Relaxed structures: WMoSTe3

A uniaxial stress strained WMoSTe3 along [1-100]. Positive strain is tensile. Indices refer to the conventional cell of the ordered crystal (P3m1). The atoms and the rest of the lattice relaxed, so that the only stress is the imposed one.

WMoSTe3 (P3m1), -2.4% uniaxial strain along [1-100], relaxed in rVV10:
{"group": "Cm", "cell": {"a": 5.914, "b": 3.518, "c": 13.834, "beta": 90.01}, "sites": [["Mo", "2a", 0.1661, 0.5, 0.7315], ["S", "2a", 0.3308, 0, 0.6257], ["Te", "2a", 0.1694, 0.5, 0.1219], ["Te", "2a", 0.1694, 0.5, 0.3942], ["Te", "2a", 0.3308, 0, 0.869], ["W", "2a", 0.3335, 0, 0.2578]]}

WMoSTe3 (P3m1), -1.2% uniaxial strain along [1-100], relaxed in rVV10:
{"group": "Cm", "cell": {"a": 5.987, "b": 3.508, "c": 13.798, "beta": 90.02}, "sites": [["Mo", "2a", 0.1656, 0.5, 0.7316], ["S", "2a", 0.3312, 0, 0.6259], ["Te", "2a", 0.1687, 0.5, 0.1218], ["Te", "2a", 0.1688, 0.5, 0.394], ["Te", "2a", 0.3315, 0, 0.8691], ["W", "2a", 0.3342, 0, 0.2576]]}

WMoSTe3 (P3m1), +1.2% uniaxial strain along [1-100], relaxed in rVV10:
{"group": "Cm", "cell": {"a": 6.132, "b": 3.49, "c": 13.733, "beta": 90.01}, "sites": [["Mo", "2a", 0.3329, 0, 0.7315], ["S", "2a", 0.1653, 0.5, 0.626], ["Te", "2a", 0.1654, 0.5, 0.8687], ["Te", "2a", 0.3347, 0, 0.1223], ["Te", "2a", 0.3348, 0, 0.3937], ["W", "2a", 0.1669, 0.5, 0.2577]]}

WMoSTe3 (P3m1), +2.4% uniaxial strain along [1-100], relaxed in rVV10:
{"group": "Cm", "cell": {"a": 6.205, "b": 3.483, "c": 13.697, "beta": 90.01}, "sites": [["Mo", "2a", 0.3323, 0, 0.7315], ["S", "2a", 0.164, 0.5, 0.6261], ["Te", "2a", 0.1641, 0.5, 0.8687], ["Te", "2a", 0.3361, 0, 0.1224], ["Te", "2a", 0.3362, 0, 0.3935], ["W", "2a", 0.1673, 0.5, 0.2577]]}

WMoSTe3 (P3m1), +2.4% uniaxial strain along [1-100], other dimensions held, relaxed in rVV10:
{"group": "Cm", "cell": {"a": 6.205, "b": 3.498, "c": 13.767, "beta": 90.0}, "sites": [["Mo", "2a", 0.3326, 0, 0.2685], ["S", "2a", 0.1646, 0.5, 0.3732], ["Te", "2a", 0.1646, 0.5, 0.1321], ["Te", "2a", 0.3356, 0, 0.6073], ["Te", "2a", 0.3356, 0, 0.8767], ["W", "2a", 0.1671, 0.5, 0.7422]]}
